Computed properties of Zr2Si5C7 (R3m)

This crystal was derived from Ti2Si5C7 (R3m; itself made from SiC by substitution) by replacing Ti by Zr.

Method
Structure relaxed by r2SCAN in the program VASP. Relaxed separately: PBEsol (VASP) and the machine-learned potential PET-OMat-S.

Computing times, on virtual CPUs of a shared Intel Xeon server
Method | k-points | One run
r2SCAN (VASP) | 12×12×12 | 1.9 min on 16 CPUs
PBEsol (VASP) | 12×12×12 | 1.9 min on 8 CPUs
PET-OMat-S | n/a | under 1 s on 1 CPU
One run is the wall time to compute the 14-atom cell from scratch, at fixed geometry with those k-points, plus any analysis of its bands, orbitals and charges, which differs between methods.

A machine-learned potential finds that this structure, once disturbed, distorts and gains at least 63 meV per atom. The formation energy's elemental references include diamond-cubic C.

Properties
Property | Method and value
Band gap (eV) | r2SCAN gives 0.91, PBEsol gives 0.63
Formation energy (eV/atom) | r2SCAN gives −0.169, PBEsol gives −0.062, PET-OMat-S gives −0.060
Volume per atom (Å³) | r2SCAN gives 11.98, PBEsol gives 11.90, PET-OMat-S gives 12.17
Harmonic-mean electron mass (m_e) | r2SCAN gives 0.341, PBEsol gives 0.302

In r2SCAN the gap is direct; the valence edge is mainly C p; the conduction edge is mainly Zr d.

Stability
At 0 K, PET-OMat-S finds it unstable, with imaginary vibration at the zone centre (down to 39i cm⁻¹).

Structure
The crystal is trigonal (R3m). Its primitive cell in POSCAR format:
Zr2Si5C7
1.0
-1.6028 -2.7762 0
-3.2057 0 0
1.6028 0.9254 -18.847
C Si Zr
7 5 2
Direct
0.1533 0.1533 0.4599
0.2534 0.2534 0.7603
0.3857 0.3857 0.157
0.5434 0.5434 0.6303
0.6751 0.6751 0.0252
0.7763 0.7763 0.329
0.9643 0.9643 0.8928
0.2871 0.2871 0.8613
0.5762 0.5762 0.7285
0.7089 0.7089 0.1267
0.8097 0.8097 0.429
0.998 0.998 0.9939
0.1932 0.1932 0.5797
0.4255 0.4255 0.2765